Relaxed structures: Si2GeN4

In Si2GeN4, one N atom in 16 (site 4 of 4) was replaced by C, O or S. All runs used one cell of 28 atoms, in which the atoms and the lattice relaxed.

C substituting for N (site 4 of 4) in Si2GeN4 (P21/m), 1 in 16, spin-polarized, relaxed in LDA (VASP):
28
Lattice="0 0 -5.8729 3.8939 -6.7215 0 -3.9287 -6.7416 0" pbc="T T T"
N -1.147 -11.337 -4.906
N 2.442 -8.701 -4.902
N -1.478 -6.921 -4.901
Si 1.371 -5.587 -4.913
Si -1.626 -5.189 -4.914
N -0.016 -4.552 -4.916
Ge 0.226 -2.737 -4.91
Ge -0.261 -10.757 -3.449
N -0.017 -8.918 -3.449
Si 1.609 -8.258 -3.449
Si -1.424 -7.872 -3.449
N 1.375 -6.538 -3.449
N -2.435 -4.702 -3.449
N 1.15 -2.202 -3.449
N -1.147 -11.337 -1.991
N 2.442 -8.701 -1.996
N -1.478 -6.921 -1.996
Si 1.371 -5.587 -1.984
Si -1.626 -5.189 -1.983
N -0.016 -4.552 -1.981
Ge 0.226 -2.737 -1.987
Ge -0.251 -10.779 -0.512
C -0.019 -8.92 -0.512
Si 1.653 -8.23 -0.512
Si -1.478 -7.847 -0.512
N 1.441 -6.505 -0.512
N -2.437 -4.777 -0.512
N 1.06 -2.131 -0.512

O substituting for N (site 4 of 4) in Si2GeN4 (P21/m), 1 in 16, spin-polarized, relaxed in LDA (VASP):
28
Lattice="0 0 -5.8946 3.8021 -6.7882 0 -3.9206 -6.8575 0" pbc="T T T"
N -1.187 -11.559 -4.89
N 2.313 -8.835 -4.947
N -1.538 -7.026 -4.905
Si 1.336 -5.675 -4.913
Si -1.632 -5.281 -4.926
N -0.031 -4.621 -4.932
Ge 0.212 -2.804 -4.941
Ge -0.324 -10.89 -3.461
N -0.106 -9.057 -3.461
Si 1.496 -8.39 -3.461
Si -1.482 -8.003 -3.461
N 1.291 -6.662 -3.461
N -2.411 -4.767 -3.461
N 1.076 -2.218 -3.461
N -1.187 -11.559 -2.033
N 2.313 -8.835 -1.975
N -1.538 -7.026 -2.017
Si 1.336 -5.675 -2.009
Si -1.632 -5.281 -1.996
N -0.031 -4.621 -1.99
Ge 0.212 -2.804 -1.982
Ge -0.339 -10.969 -0.514
O -0.035 -8.657 -0.514
Si 1.577 -8.265 -0.514
Si -1.51 -7.889 -0.514
N 1.436 -6.557 -0.514
N -2.409 -4.901 -0.514
N 1.137 -2.216 -0.514

S substituting for N (site 4 of 4) in Si2GeN4 (P21/m), 1 in 16, spin-polarized, relaxed in LDA (VASP):
28
Lattice="0 0 -5.8922 3.9361 -6.6988 0 -4.0066 -6.7393 0" pbc="T T T"
N -1.159 -11.453 -4.897
N 2.476 -8.574 -4.903
N -1.515 -6.83 -4.902
Si 1.329 -5.529 -4.892
Si -1.611 -5.088 -4.912
N -0.009 -4.437 -4.925
Ge 0.23 -2.618 -4.916
Ge -0.28 -10.726 -3.46
N -0.049 -8.891 -3.46
Si 1.55 -8.223 -3.46
Si -1.413 -7.822 -3.46
N 1.205 -6.515 -3.46
N -2.442 -4.598 -3.46
N 1.197 -2.131 -3.46
N -1.159 -11.453 -2.022
N 2.476 -8.574 -2.016
N -1.515 -6.83 -2.018
Si 1.329 -5.529 -2.027
Si -1.611 -5.088 -2.007
N -0.009 -4.437 -1.995
Ge 0.23 -2.618 -2.003
Ge -0.246 -12.079 -0.514
S -0.106 -9.144 -0.514
Si 1.713 -8.133 -0.514
Si -1.593 -7.7 -0.514
N 1.383 -6.426 -0.514
N -2.407 -4.71 -0.514
N 1.02 -1.981 -0.514
